Relaxed structures: Pr2Fe2O3Se2

Biaxial strain was applied to Pr2Fe2O3Se2 in the (001) plane. Positive strain is tensile. The atoms and the rest of the lattice relaxed, so that the only stress is the imposed one.

Pr2Fe2O3Se2 (I4/mmm), spin-polarized, relaxed in PBEsol (our DFT code):
{"group": "I4/mmm", "cell": {"a": 3.938, "c": 17.906}, "sites": [["Fe", "4c", 0, 0.5, 0], ["O", "2a", 0, 0, 0], ["O", "4d", 0, 0.5, 0.25], ["Pr", "4e", 0, 0, 0.183], ["Se", "4e", 0, 0, 0.4019]]}

Pr2Fe2O3Se2 (I4/mmm), spin-polarized, relaxed in r2SCAN (VASP):
{"group": "I4/mmm", "cell": {"a": 4.03, "c": 18.651}, "sites": [["Fe", "4c", 0, 0.5, 0], ["O", "2a", 0, 0, 0], ["O", "4d", 0, 0.5, 0.25], ["Pr", "4e", 0, 0, 0.1867], ["Se", "4e", 0, 0, 0.4033]]}

Pr2Fe2O3Se2 (I4/mmm), -3% biaxial strain in the (001) plane, spin-polarized, relaxed in PBEsol (our DFT code):
{"group": "I4/mmm", "cell": {"a": 3.82, "c": 18.445}, "sites": [["Fe", "4c", 0, 0.5, 0], ["O", "2a", 0, 0, 0], ["O", "4d", 0, 0.5, 0.25], ["Pr", "4e", 0, 0, 0.1822], ["Se", "4e", 0, 0, 0.4029]]}

Pr2Fe2O3Se2 (I4/mmm), -3% biaxial strain in the (001) plane, spin-polarized, relaxed in r2SCAN (VASP):
{"group": "I4/mmm", "cell": {"a": 3.91, "c": 19.357}, "sites": [["Fe", "4c", 0, 0.5, 0], ["O", "2a", 0, 0, 0], ["O", "4d", 0, 0.5, 0.25], ["Pr", "4e", 0, 0, 0.1863], ["Se", "4e", 0, 0, 0.4032]]}

Pr2Fe2O3Se2 (I4/mmm), -1.5% biaxial strain in the (001) plane, spin-polarized, relaxed in PBEsol (our DFT code):
{"group": "I4/mmm", "cell": {"a": 3.879, "c": 18.142}, "sites": [["Fe", "4c", 0, 0.5, 0], ["O", "2a", 0, 0, 0], ["O", "4d", 0, 0.5, 0.25], ["Pr", "4e", 0, 0, 0.1824], ["Se", "4e", 0, 0, 0.4026]]}

Pr2Fe2O3Se2 (I4/mmm), -1.5% biaxial strain in the (001) plane, spin-polarized, relaxed in r2SCAN (VASP):
{"group": "I4/mmm", "cell": {"a": 3.97, "c": 19.011}, "sites": [["Fe", "4c", 0, 0.5, 0], ["O", "2a", 0, 0, 0], ["O", "4d", 0, 0.5, 0.25], ["Pr", "4e", 0, 0, 0.1865], ["Se", "4e", 0, 0, 0.4032]]}

Pr2Fe2O3Se2 (I4/mmm), +1.5% biaxial strain in the (001) plane, spin-polarized, relaxed in PBEsol (our DFT code):
{"group": "I4/mmm", "cell": {"a": 3.997, "c": 17.591}, "sites": [["Fe", "4c", 0, 0.5, 0], ["O", "2a", 0, 0, 0], ["O", "4d", 0, 0.5, 0.25], ["Pr", "4e", 0, 0, 0.1834], ["Se", "4e", 0, 0, 0.4016]]}

Pr2Fe2O3Se2 (I4/mmm), +1.5% biaxial strain in the (001) plane, spin-polarized, relaxed in r2SCAN (VASP):
{"group": "I4/mmm", "cell": {"a": 4.091, "c": 18.302}, "sites": [["Fe", "4c", 0, 0.5, 0], ["O", "2a", 0, 0, 0], ["O", "4d", 0, 0.5, 0.25], ["Pr", "4e", 0, 0, 0.1871], ["Se", "4e", 0, 0, 0.4031]]}
